Relaxed structures: CoNiGe2Si2

Biaxial strain was applied to CoNiGe2Si2 in the (0001) plane. Positive strain is tensile. The atoms and the rest of the lattice relaxed, so that the only stress is the imposed one.

CoNiGe2Si2 (R3m), relaxed in r2SCAN (VASP):
{"group": "R3m", "cell": {"a": 3.865, "c": 19.118}, "sites": [["Co", "3a", 0, 0, 0.9968], ["Ge", "3a", 0, 0, 0.1249], ["Ge", "3a", 0, 0, 0.3714], ["Ni", "3a", 0, 0, 0.5034], ["Si", "3a", 0, 0, 0.6244], ["Si", "3a", 0, 0, 0.8791]]}

CoNiGe2Si2 (R3m), relaxed in PBEsol (VASP):
{"group": "R3m", "cell": {"a": 3.865, "c": 19.103}, "sites": [["Co", "3a", 0, 0, 0.9969], ["Ge", "3a", 0, 0, 0.1248], ["Ge", "3a", 0, 0, 0.3715], ["Ni", "3a", 0, 0, 0.5033], ["Si", "3a", 0, 0, 0.6245], ["Si", "3a", 0, 0, 0.879]]}

CoNiGe2Si2 (R3m), +1% biaxial strain in the (0001) plane, relaxed in r2SCAN (VASP):
{"group": "R3m", "cell": {"a": 3.903, "c": 18.967}, "sites": [["Co", "3a", 0, 0, 0.9969], ["Ge", "3a", 0, 0, 0.1255], ["Ge", "3a", 0, 0, 0.3708], ["Ni", "3a", 0, 0, 0.5032], ["Si", "3a", 0, 0, 0.6251], ["Si", "3a", 0, 0, 0.8784]]}

CoNiGe2Si2 (R3m), +1% biaxial strain in the (0001) plane, relaxed in PBEsol (VASP):
{"group": "R3m", "cell": {"a": 3.904, "c": 18.95}, "sites": [["Co", "3a", 0, 0, 0.003], ["Ge", "3a", 0, 0, 0.6291], ["Ge", "3a", 0, 0, 0.8746], ["Ni", "3a", 0, 0, 0.4968], ["Si", "3a", 0, 0, 0.1217], ["Si", "3a", 0, 0, 0.3748]]}

CoNiGe2Si2 (R3m), +2% biaxial strain in the (0001) plane, relaxed in r2SCAN (VASP):
{"group": "R3m", "cell": {"a": 3.942, "c": 18.835}, "sites": [["Co", "3a", 0, 0, 0.997], ["Ge", "3a", 0, 0, 0.126], ["Ge", "3a", 0, 0, 0.3703], ["Ni", "3a", 0, 0, 0.5031], ["Si", "3a", 0, 0, 0.6257], ["Si", "3a", 0, 0, 0.8778]]}

CoNiGe2Si2 (R3m), +2% biaxial strain in the (0001) plane, relaxed in PBEsol (VASP):
{"group": "R3m", "cell": {"a": 3.942, "c": 18.812}, "sites": [["Co", "3a", 0, 0, 0.9971], ["Ge", "3a", 0, 0, 0.126], ["Ge", "3a", 0, 0, 0.3703], ["Ni", "3a", 0, 0, 0.5031], ["Si", "3a", 0, 0, 0.6258], ["Si", "3a", 0, 0, 0.8777]]}

CoNiGe2Si2 (R3m), +3% biaxial strain in the (0001) plane, relaxed in r2SCAN (VASP):
{"group": "R3m", "cell": {"a": 3.981, "c": 18.714}, "sites": [["Co", "3a", 0, 0, 0.9971], ["Ge", "3a", 0, 0, 0.1265], ["Ge", "3a", 0, 0, 0.3698], ["Ni", "3a", 0, 0, 0.503], ["Si", "3a", 0, 0, 0.6263], ["Si", "3a", 0, 0, 0.8772]]}

CoNiGe2Si2 (R3m), +3% biaxial strain in the (0001) plane, relaxed in PBEsol (VASP):
{"group": "R3m", "cell": {"a": 3.981, "c": 18.685}, "sites": [["Co", "3a", 0, 0, 0.0028], ["Ge", "3a", 0, 0, 0.6302], ["Ge", "3a", 0, 0, 0.8735], ["Ni", "3a", 0, 0, 0.497], ["Si", "3a", 0, 0, 0.1229], ["Si", "3a", 0, 0, 0.3736]]}

CoNiGe2Si2 (R3m), +3% biaxial strain in the (0001) plane, other dimensions held, relaxed in r2SCAN (VASP):
{"group": "R3m", "cell": {"a": 3.981, "c": 19.123}, "sites": [["Co", "3a", 0, 0, 0.9968], ["Ge", "3a", 0, 0, 0.1259], ["Ge", "3a", 0, 0, 0.3702], ["Ni", "3a", 0, 0, 0.5035], ["Si", "3a", 0, 0, 0.6254], ["Si", "3a", 0, 0, 0.8783]]}

CoNiGe2Si2 (R3m), +3% biaxial strain in the (0001) plane, other dimensions held, relaxed in PBEsol (VASP):
{"group": "R3m", "cell": {"a": 3.981, "c": 19.101}, "sites": [["Co", "3a", 0, 0, 0.0032], ["Ge", "3a", 0, 0, 0.6297], ["Ge", "3a", 0, 0, 0.8742], ["Ni", "3a", 0, 0, 0.4966], ["Si", "3a", 0, 0, 0.1219], ["Si", "3a", 0, 0, 0.3745]]}
